Relaxed structures: NbRhNi4

One point defect at a time was put into NbRhNi4: Ni vacancy; Nb vacancy; Rh-on-Nb antisite. The perfect cell has 24 atoms. Its lattice was held, and the atoms relaxed.

NbRhNi4 (F-43m), relaxed in PBEsol (VASP):
{"group": "F-43m", "cell": {"a": 6.57}, "sites": [["Nb", "4a", 0, 0, 0], ["Ni", "16e", 0.1244, 0.1244, 0.6244], ["Rh", "4c", 0.25, 0.25, 0.25]]}

A neutral Ni vacancy in NbRhNi4 (F-43m), 24-atom cell, relaxed in r2SCAN (VASP):
{"group": "R3m", "cell": {"a": 9.331, "c": 11.428}, "sites": [["Nb", "3a", 0, 0, 0.0017], ["Nb", "9b", 0.1684, 0.3367, 0.3327], ["Ni", "9b", 0.0823, 0.1645, 0.5324], ["Ni", "9b", 0.1661, 0.0831, 0.2172], ["Ni", "9b", 0.1668, 0.3336, 0.7091], ["Ni", "18c", 0.001, 0.2509, 0.8751], ["Rh", "3a", 0, 0, 0.7479], ["Rh", "9b", 0.0018, 0.5009, 0.75]]}

A neutral Ni vacancy in NbRhNi4 (F-43m), 24-atom cell, relaxed in PBEsol (VASP):
{"group": "R3m", "cell": {"a": 9.292, "c": 11.38}, "sites": [["Nb", "3a", 0, 0, 0.0019], ["Nb", "9b", 0.1686, 0.3373, 0.3326], ["Ni", "9b", 0.0823, 0.1645, 0.5317], ["Ni", "9b", 0.166, 0.083, 0.2178], ["Ni", "9b", 0.1667, 0.3335, 0.709], ["Ni", "18c", 0.0009, 0.2509, 0.875], ["Rh", "3a", 0, 0, 0.7478], ["Rh", "9b", 0.0027, 0.5013, 0.7503]]}

A neutral Nb vacancy in NbRhNi4 (F-43m), 24-atom cell, spin-polarized, relaxed in r2SCAN (VASP):
{"group": "P-43m", "cell": {"a": 6.598}, "sites": [["Nb", "3c", 0, 0.5, 0.5], ["Ni", "4e", 0.3752, 0.3752, 0.6248], ["Ni", "12i", 0.1241, 0.1241, 0.6244], ["Rh", "4e", 0.2524, 0.2524, 0.2524]]}

A neutral Nb vacancy in NbRhNi4 (F-43m), 24-atom cell, spin-polarized, relaxed in PBEsol (VASP):
{"group": "P-43m", "cell": {"a": 6.57}, "sites": [["Nb", "3c", 0, 0.5, 0.5], ["Ni", "4e", 0.3748, 0.3748, 0.6252], ["Ni", "12i", 0.1239, 0.1239, 0.6252], ["Rh", "4e", 0.2533, 0.2533, 0.2533]]}

A neutral Rh-on-Nb antisite in NbRhNi4 (F-43m), 24-atom cell, spin-polarized, relaxed in r2SCAN (VASP):
{"group": "P-43m", "cell": {"a": 6.598}, "sites": [["Nb", "3c", 0, 0.5, 0.5], ["Ni", "4e", 0.3757, 0.3757, 0.6243], ["Ni", "12i", 0.1241, 0.1241, 0.625], ["Rh", "1a", 0, 0, 0], ["Rh", "4e", 0.2499, 0.2499, 0.2499]]}

A neutral Rh-on-Nb antisite in NbRhNi4 (F-43m), 24-atom cell, spin-polarized, relaxed in PBEsol (VASP):
{"group": "P-43m", "cell": {"a": 6.57}, "sites": [["Nb", "3c", 0, 0.5, 0.5], ["Ni", "4e", 0.3752, 0.3752, 0.6248], ["Ni", "12i", 0.1245, 0.1245, 0.6251], ["Rh", "1a", 0, 0, 0], ["Rh", "4e", 0.2491, 0.2491, 0.2491]]}
